Relaxed structures: RuIr2NbO8

In RuIr2NbO8, every Nb atom was replaced by V or Ta. Each began in the structure of RuIr2NbO8, and the atoms and the lattice relaxed within its symmetry.

RuIr2VO8 (Cmm2), held on the lattice of RuIr2NbO8, spin-polarized, relaxed in PBEsol (VASP):
{"group": "Cmm2", "cell": {"a": 6.443, "b": 6.562, "c": 6.166}, "sites": [["Ir", "2a", 0, 0, 0.0024], ["Ir", "2b", 0, 0.5, 0.7488], ["O", "4d", 0.1936, 0, 0.7474], ["O", "4d", 0.197, 0, 0.2527], ["O", "4e", 0, 0.3059, 0.4882], ["O", "4e", 0, 0.3082, 0.0114], ["Ru", "2a", 0, 0, 0.4986], ["V", "2b", 0, 0.5, 0.2509]]}
